Pb2Sn4CdHgTe8 (Fmmm)

This crystal was built from PbSn2HgTe4 (Pmmm; itself made from PbSnTe2 by substitution) by replacing 50% of the Hg by Cd in an ordered pattern.

How was it computed?
VASP relaxed the cell in r2SCAN, with PBE PAW potentials (Cd, Sn_d, Te, Hg, Pb_d), a 450 eV cutoff, Gaussian smearing of 0.1 eV. A copy was also relaxed with PBEsol (VASP) and the machine-learned potential SevenNet-0.

Computing times, on virtual CPUs of a shared Intel Xeon server
Method | k-points | One run
r2SCAN (VASP) | 4×4×4 | not given
r2SCAN (GPAW) | 4×4×4 | 43 min on 8 CPUs
PBEsol (VASP) | 4×4×4 | not given
HSE06 (VASP) | 4×4×4 | not given
SevenNet-0 | n/a | under 1 s on 1 CPU
One run is the wall time to compute the 16-atom cell from scratch, at fixed geometry with those k-points, plus any analysis of its bands, orbitals and charges, which differs between methods. HSE06 (VASP) takes its exact exchange from every second k-point along each axis.

Where are the atoms?
The crystal is orthorhombic (Fmmm). Its primitive cell in POSCAR format:
Pb2Sn4CdHgTe8
1.0
-4.4755 6.3807 0
-4.4755 -6.3807 0
4.4755 0 8.9357
Sn Te Cd Hg Pb
4 8 1 1 2
Direct
0.1271 0.6271 0.2541
0.6271 0.1271 0.2541
0.3729 0.8729 0.7459
0.8729 0.3729 0.7459
0.25 0.75 0
0.75 0.25 0
0.8812 0.8812 0.2645
0.3833 0.3833 0.2645
0.4899 0.0101 0.5
0.0101 0.4899 0.5
0.1167 0.1167 0.7355
0.6188 0.6188 0.7355
0.25 0.25 0.5
0.75 0.75 0.5
0.0006 0.0006 0.0012
0.4994 0.4994 0.9988

What does the calculation predict?
Property | r2SCAN | PBEsol | SevenNet-0
Formation energy (eV/atom) | −0.307 | −0.269 | −0.316
Volume per atom (Å³) | 31.90 | 30.62 | 32.62
Bulk modulus (GPa) | n/a | n/a | 37

It has no band gap in r2SCAN. It has none in HSE06 either.

What is known of its stability?
At 0 K, SevenNet-0 finds a vibration that is very soft or unstable.